Relaxed structures: Ba3SrGe2O8

Shear strain was applied to Ba3SrGe2O8 between [100] and [010]. The strain is the decrease of the right angle between them, in hundredths of a radian. Indices refer to the conventional cell of the ordered crystal (Amm2). On the tetragonal axes of the simpler crystal in which Sr and Ba aren't told apart, [010] is of the type <110> and [100] is of the type <110>. Only the atoms relaxed in the strained cells.

Ba3SrGe2O8 (Amm2), relaxed in BEEF-vdW (VASP):
{"group": "Amm2", "cell": {"a": 5.688, "b": 5.687, "c": 13.026}, "sites": [["Ba", "2a", 0, 0, 0.3539], ["Ba", "2b", 0.5, 0, 0.1453], ["Ba", "2b", 0.5, 0, 0.8557], ["Ge", "2a", 0, 0, 0], ["Ge", "2b", 0.5, 0, 0.5011], ["O", "2a", 0, 0, 0.1466], ["O", "2a", 0, 0, 0.8513], ["O", "2b", 0.5, 0, 0.3558], ["O", "2b", 0.5, 0, 0.6469], ["O", "8f", 0.2467, 0.2478, 0.5022], ["Sr", "2a", 0, 0, 0.6347]]}

Ba3SrGe2O8 (Amm2), +1.5% shear strain between [100] and [010], relaxed in HSE06 (VASP):
{"group": "C2", "cell": {"a": 5.582, "b": 12.9, "c": 5.582, "beta": 90.86}, "sites": [["Ba", "2a", 0, 0.6462, 0], ["Ba", "2b", 0, 0.1444, 0.5], ["Ba", "2b", 0, 0.8544, 0.5], ["Ge", "2a", 0, 0.9999, 0], ["Ge", "2b", 0, 0.4988, 0.5], ["O", "2a", 0, 0.1466, 0], ["O", "2a", 0, 0.8548, 0], ["O", "2b", 0, 0.3545, 0.5], ["O", "2b", 0, 0.6426, 0.5], ["O", "4c", 0.248, 0.498, 0.247], ["O", "4c", 0.2481, 0.498, 0.7528], ["Sr", "2a", 0, 0.3657, 0]]}

Ba3SrGe2O8 (Amm2), +1.5% shear strain between [100] and [010], relaxed in PBEsol (VASP):
{"group": "C2", "cell": {"a": 5.579, "b": 12.791, "c": 5.579, "beta": 90.86}, "sites": [["Ba", "2a", 0, 0.6467, 0], ["Ba", "2b", 0, 0.1449, 0.5], ["Ba", "2b", 0, 0.8538, 0.5], ["Ge", "2a", 0, 0.0003, 0], ["Ge", "2b", 0, 0.499, 0.5], ["O", "2a", 0, 0.1498, 0], ["O", "2a", 0, 0.8528, 0], ["O", "2b", 0, 0.3523, 0.5], ["O", "2b", 0, 0.6451, 0.5], ["O", "4c", 0.2477, 0.4979, 0.2467], ["O", "4c", 0.2479, 0.498, 0.7531], ["Sr", "2a", 0, 0.3637, 0]]}

Ba3SrGe2O8 (Amm2), +1.5% shear strain between [100] and [010], relaxed in r2SCAN (VASP):
{"group": "C2", "cell": {"a": 5.595, "b": 12.924, "c": 5.596, "beta": 90.86}, "sites": [["Ba", "2a", 0, 0.6469, 0], ["Ba", "2b", 0, 0.145, 0.5], ["Ba", "2b", 0, 0.8536, 0.5], ["Ge", "2a", 0, 0, 0], ["Ge", "2b", 0, 0.4988, 0.5], ["O", "2a", 0, 0.1477, 0], ["O", "2a", 0, 0.8543, 0], ["O", "2b", 0, 0.354, 0.5], ["O", "2b", 0, 0.6431, 0.5], ["O", "4c", 0.2479, 0.4979, 0.2467], ["O", "4c", 0.248, 0.498, 0.753], ["Sr", "2a", 0, 0.3649, 0]]}

Ba3SrGe2O8 (Amm2), +1.5% shear strain between [100] and [010], relaxed in BEEF-vdW (VASP):
{"group": "C2", "cell": {"a": 5.687, "b": 13.028, "c": 5.688, "beta": 90.86}, "sites": [["Ba", "2a", 0, 0.6461, 0], ["Ba", "2b", 0, 0.1443, 0.5], ["Ba", "2b", 0, 0.8546, 0.5], ["Ge", "2a", 0, 0, 0], ["Ge", "2b", 0, 0.4989, 0.5], ["O", "2a", 0, 0.1487, 0], ["O", "2a", 0, 0.8534, 0], ["O", "2b", 0, 0.3531, 0.5], ["O", "2b", 0, 0.6442, 0.5], ["O", "4c", 0.2477, 0.4978, 0.2466], ["O", "4c", 0.2479, 0.4979, 0.7531], ["Sr", "2a", 0, 0.3653, 0]]}

Ba3SrGe2O8 (Amm2), +3% shear strain between [100] and [010], relaxed in HSE06 (VASP):
{"group": "C2", "cell": {"a": 5.582, "b": 12.9, "c": 5.583, "beta": 91.72}, "sites": [["Ba", "2a", 0, 0.6463, 0], ["Ba", "2b", 0, 0.1445, 0.5], ["Ba", "2b", 0, 0.8544, 0.5], ["Ge", "2a", 0, 0.9999, 0], ["Ge", "2b", 0, 0.4988, 0.5], ["O", "2a", 0, 0.1466, 0], ["O", "2a", 0, 0.8548, 0], ["O", "2b", 0, 0.3544, 0.5], ["O", "2b", 0, 0.6427, 0.5], ["O", "4c", 0.2479, 0.4979, 0.2469], ["O", "4c", 0.2482, 0.4981, 0.7527], ["Sr", "2a", 0, 0.3656, 0]]}

Ba3SrGe2O8 (Amm2), +3% shear strain between [100] and [010], relaxed in PBEsol (VASP):
{"group": "C2", "cell": {"a": 5.579, "b": 12.791, "c": 5.58, "beta": 91.72}, "sites": [["Ba", "2a", 0, 0.6467, 0], ["Ba", "2b", 0, 0.145, 0.5], ["Ba", "2b", 0, 0.8538, 0.5], ["Ge", "2a", 0, 0.0003, 0], ["Ge", "2b", 0, 0.499, 0.5], ["O", "2a", 0, 0.1498, 0], ["O", "2a", 0, 0.8528, 0], ["O", "2b", 0, 0.3523, 0.5], ["O", "2b", 0, 0.6451, 0.5], ["O", "4c", 0.2477, 0.4978, 0.2466], ["O", "4c", 0.248, 0.498, 0.753], ["Sr", "2a", 0, 0.3636, 0]]}

Ba3SrGe2O8 (Amm2), +3% shear strain between [100] and [010], relaxed in r2SCAN (VASP):
{"group": "C2", "cell": {"a": 5.595, "b": 12.924, "c": 5.596, "beta": 91.72}, "sites": [["Ba", "2a", 0, 0.6469, 0], ["Ba", "2b", 0, 0.1451, 0.5], ["Ba", "2b", 0, 0.8536, 0.5], ["Ge", "2a", 0, 0, 0], ["Ge", "2b", 0, 0.4988, 0.5], ["O", "2a", 0, 0.1477, 0], ["O", "2a", 0, 0.8543, 0], ["O", "2b", 0, 0.354, 0.5], ["O", "2b", 0, 0.6431, 0.5], ["O", "4c", 0.2479, 0.4978, 0.2466], ["O", "4c", 0.2481, 0.498, 0.7529], ["Sr", "2a", 0, 0.3648, 0]]}

Ba3SrGe2O8 (Amm2), +3% shear strain between [100] and [010], relaxed in BEEF-vdW (VASP):
{"group": "C2", "cell": {"a": 5.688, "b": 13.028, "c": 5.689, "beta": 91.72}, "sites": [["Ba", "2a", 0, 0.6461, 0], ["Ba", "2b", 0, 0.1443, 0.5], ["Ba", "2b", 0, 0.8546, 0.5], ["Ge", "2a", 0, 0, 0], ["Ge", "2b", 0, 0.4989, 0.5], ["O", "2a", 0, 0.1487, 0], ["O", "2a", 0, 0.8534, 0], ["O", "2b", 0, 0.3531, 0.5], ["O", "2b", 0, 0.6442, 0.5], ["O", "4c", 0.2476, 0.4977, 0.2465], ["O", "4c", 0.2479, 0.4979, 0.753], ["Sr", "2a", 0, 0.3653, 0]]}

Ba3SrGe2O8 (Amm2), +4.5% shear strain between [100] and [010], relaxed in HSE06 (VASP):
{"group": "C2", "cell": {"a": 5.583, "b": 12.9, "c": 5.584, "beta": 92.58}, "sites": [["Ba", "2a", 0, 0.6463, 0], ["Ba", "2b", 0, 0.1445, 0.5], ["Ba", "2b", 0, 0.8543, 0.5], ["Ge", "2a", 0, 0, 0], ["Ge", "2b", 0, 0.4988, 0.5], ["O", "2a", 0, 0.1467, 0], ["O", "2a", 0, 0.8548, 0], ["O", "2b", 0, 0.3544, 0.5], ["O", "2b", 0, 0.6427, 0.5], ["O", "4c", 0.2479, 0.4979, 0.2467], ["O", "4c", 0.2483, 0.4981, 0.7526], ["Sr", "2a", 0, 0.3655, 0]]}

Ba3SrGe2O8 (Amm2), +4.5% shear strain between [100] and [010], relaxed in PBEsol (VASP):
{"group": "C2", "cell": {"a": 5.58, "b": 12.791, "c": 5.581, "beta": 92.58}, "sites": [["Ba", "2a", 0, 0.6467, 0], ["Ba", "2b", 0, 0.145, 0.5], ["Ba", "2b", 0, 0.8537, 0.5], ["Ge", "2a", 0, 0.0003, 0], ["Ge", "2b", 0, 0.499, 0.5], ["O", "2a", 0, 0.1499, 0], ["O", "2a", 0, 0.8528, 0], ["O", "2b", 0, 0.3523, 0.5], ["O", "2b", 0, 0.6451, 0.5], ["O", "4c", 0.2476, 0.4978, 0.2464], ["O", "4c", 0.2481, 0.4981, 0.7529], ["Sr", "2a", 0, 0.3635, 0]]}

Ba3SrGe2O8 (Amm2), +4.5% shear strain between [100] and [010], relaxed in r2SCAN (VASP):
{"group": "C2", "cell": {"a": 5.596, "b": 12.924, "c": 5.597, "beta": 92.58}, "sites": [["Ba", "2a", 0, 0.6469, 0], ["Ba", "2b", 0, 0.1451, 0.5], ["Ba", "2b", 0, 0.8535, 0.5], ["Ge", "2a", 0, 0, 0], ["Ge", "2b", 0, 0.4989, 0.5], ["O", "2a", 0, 0.1478, 0], ["O", "2a", 0, 0.8543, 0], ["O", "2b", 0, 0.354, 0.5], ["O", "2b", 0, 0.6431, 0.5], ["O", "4c", 0.2478, 0.4978, 0.2465], ["O", "4c", 0.2482, 0.4981, 0.7528], ["Sr", "2a", 0, 0.3647, 0]]}

Ba3SrGe2O8 (Amm2), +4.5% shear strain between [100] and [010], relaxed in BEEF-vdW (VASP):
{"group": "C2", "cell": {"a": 5.689, "b": 13.028, "c": 5.69, "beta": 92.58}, "sites": [["Ba", "2a", 0, 0.6462, 0], ["Ba", "2b", 0, 0.1444, 0.5], ["Ba", "2b", 0, 0.8546, 0.5], ["Ge", "2a", 0, 0, 0], ["Ge", "2b", 0, 0.4989, 0.5], ["O", "2a", 0, 0.1487, 0], ["O", "2a", 0, 0.8534, 0], ["O", "2b", 0, 0.3531, 0.5], ["O", "2b", 0, 0.6443, 0.5], ["O", "4c", 0.2476, 0.4977, 0.2463], ["O", "4c", 0.248, 0.498, 0.7528], ["Sr", "2a", 0, 0.3652, 0]]}
